Zn2BiS (R-3m)

Zn2BiS was derived from Mg2BiS (R-3m) by replacing Mg by Zn.

How was it computed?
Our DFT code relaxed the cell in r2SCAN, with our DFT code's soft PAW datasets, plane waves to 500 eV, Gaussian smearing of 0.1 eV. A copy was also relaxed with the hybrid HSE06 (our DFT code), PBEsol (our DFT code) and the machine-learned potential SevenNet-l3i5.

Computing times, on virtual CPUs of a shared AMD EPYC server
Method | k-points | One run
r2SCAN (our DFT code) | 11×11×11 | 44 s on 1 CPU
PBEsol (our DFT code) | 11×11×11 | 30 s on 1 CPU
MVS (VASP) | 11×11×11 | not given
r2SCAN+rVV10 (VASP) | 11×11×11 | not given
HSE06 (our DFT code) | 9×9×9 | 31 s on 6 CPUs
SevenNet-l3i5 | n/a | under 1 s on 1 CPU
One run is the wall time to compute the 4-atom cell from scratch, at fixed geometry with those k-points, plus any analysis of its bands, orbitals and charges, which differs between methods.

The formation energy's elemental references include the S8 molecule. The Fermi velocity is from interpolated bands, which at times puts it 10 to 20% too low. HSE06 tends to make a metal's bands too wide and its moments too large, so a GGA is often nearer to measurement. The density of states is a broadened average over interpolated bands, and can be 20% or more from the value at the Fermi level itself.

What does the calculation predict?
Property | r2SCAN | HSE06 | PBEsol | SevenNet-l3i5
Formation energy (eV/atom) | −0.218 | −0.225 | −0.185 | −0.124
Volume per atom (Å³) | 20.32 | 20.59 | 19.81 | 21.21
Bulk modulus (GPa) | n/a | 63 | 69 | 54
Density of states at E_F (states/eV per atom) | 0.24 | 0.21 | 0.27 | n/a
Shear modulus (GPa) | n/a | n/a | 27 | 10
Debye temperature from elasticity (K) | n/a | n/a | 229 | 140
Highest phonon at Γ (cm⁻¹) | 175 | 171 | 173 | 133
Mean Fermi velocity (10⁵ m/s) | 9.0 | 10.0 | 8.7 | n/a

It has no band gap in r2SCAN, and the states at the Fermi level are mainly Bi p and Zn s. It has none in HSE06 either.

What is known of its stability?
At 0 K, r2SCAN finds no imaginary vibration at the zone centre, though SevenNet-l3i5 finds it unstable, with imaginary vibration at the zone centre (down to 41i cm⁻¹).

Where are the atoms?
The crystal is trigonal (R-3m). Its primitive cell in POSCAR format:
Zn2BiS
1.0
1.8323 3.1737 0
-1.8323 3.1737 0
0 -2.1158 6.989
Zn S Bi
2 1 1
Direct
0.2335 0.2335 0.7006
0.7665 0.7665 0.2994
0.5 0.5 0.5
0 0 0